AgAu5Ga2Bi2 (P3m1)

This crystal was modelled from CoAu5In2Bi2 (P3m1; itself made from Au3In2 by substitution) by replacing In by Ga, then replacing Co by Ag.

How was it computed?
We optimised the atoms and lattice with plane-wave PBEsol in GPAW, keeping the symmetry. For comparison we relaxed it with the machine-learned potential PET-OMat-S.

Computing times, on virtual CPUs of a shared Intel Xeon server
Method | k-points | One run
PBEsol (GPAW) | 8×8×3 | 1.9 min on 8 CPUs
r2SCAN (VASP) | 8×8×3 | not given
OFR2 (VASP) | 8×8×3 | not given
PET-OMat-S | n/a | under 1 s on 1 CPU
One run is the wall time to compute the 10-atom cell from scratch, at fixed geometry with those k-points, plus any analysis of its bands, orbitals and charges, which differs between methods.

A machine-learned potential finds that this structure, once disturbed, distorts and gains at least 5 meV per atom. The density of states is a broadened average over interpolated bands, and can be 20% or more from the value at the Fermi level itself.

What does the calculation predict?
Property | PBEsol | PET-OMat-S
Formation energy (eV/atom) | −0.012 | −0.021
Volume per atom (Å³) | 22.08 | 23.48
Density of states at E_F (states/eV per atom) | 0.37 | n/a

It has no band gap in PBEsol.

What is known of its stability?
At 0 K, PET-OMat-S finds almost no stiffness against one strain.

Where are the atoms?
{"space_group": "P3m1 (No. 156)", "abc_angstrom": [4.44, 4.44, 12.933], "angles": [90, 90, 120], "sites": [["Ag", "1b", 0.3333, 0.6667, 0.9184], ["Ga", "1a", 0, 0, 0.3891], ["Ga", "1b", 0.3333, 0.6667, 0.6163], ["Au", "1b", 0.3333, 0.6667, 0.3945], ["Au", "1a", 0, 0, 0.0828], ["Au", "1c", 0.6667, 0.3333, 0.9927], ["Au", "1a", 0, 0, 0.6054], ["Au", "1c", 0.6667, 0.3333, 0.5001], ["Bi", "1b", 0.3333, 0.6667, 0.1738], ["Bi", "1a", 0, 0, 0.8268]]}